Computed properties of PbCdSn2S4 (C2/m)

The starting structure is that of PbSnTe2 (R-3m), with half of the Pb replaced by Cd and Te replaced by S in one ordered arrangement.

VASP relaxed the cell in PBEsol, with PBE PAW potentials (S, Cd, Sn_d, Pb_d), a 450 eV cutoff, Gaussian smearing of 0.02 eV. That geometry also served for the hybrid HSE06@PBE (GPAW). A copy was also relaxed with the machine-learned potential MACE-MPA-0.

Computing times, on virtual CPUs of a shared server
Method | k-points | One run
PBEsol (VASP) | 6×6×4 | not given
GLLB-SC (GPAW) | 6×6×4 | 2.5 min on 2 CPUs
HSE06@PBE (GPAW) | 4×4×2 | 5.5 min on 2 CPUs
MACE-MPA-0 | n/a | under 1 s on 1 CPU
One run is the wall time to compute the 8-atom cell from scratch, at fixed geometry with those k-points, plus any analysis of its bands, orbitals and charges, which differs between methods.

A machine-learned potential finds that this structure, once disturbed, distorts and gains at least 10 meV per atom. Spin-orbit coupling is left out of the properties listed below, though the crystal holds Pb. The formation energy's elemental references include the S8 molecule.

data_PbCdSn2S4
_symmetry_space_group_name_H-M 'C2/m'
_symmetry_Int_Tables_number 12
_cell_length_a 13.27
_cell_length_b 4.05
_cell_length_c 7.074
_cell_angle_alpha 90
_cell_angle_beta 100.5
_cell_angle_gamma 90
loop_
_atom_site_label
_atom_site_fract_x
_atom_site_fract_y
_atom_site_fract_z
S1 0.381 0 0.1079
S2 0.1245 0 0.3532
Cd1 0 0 0
Sn1 0.7476 0 0.2415
Pb1 0 0.5 0.5

At 0 K, local-orbital LDA in the program CP2K finds no imaginary vibration at the zone centre, though MACE-MPA-0 finds it unstable, with imaginary vibration at the zone centre (down to 56i cm⁻¹).

Property | PBEsol | HSE06@PBE | MACE-MPA-0
Band gap (eV) | 0.28 | 0.75 | n/a
Formation energy (eV/atom) | −0.486 | n/a | −0.458
Volume per atom (Å³) | 23.36 | n/a | 25.34
Bulk modulus (GPa) | n/a | n/a | 28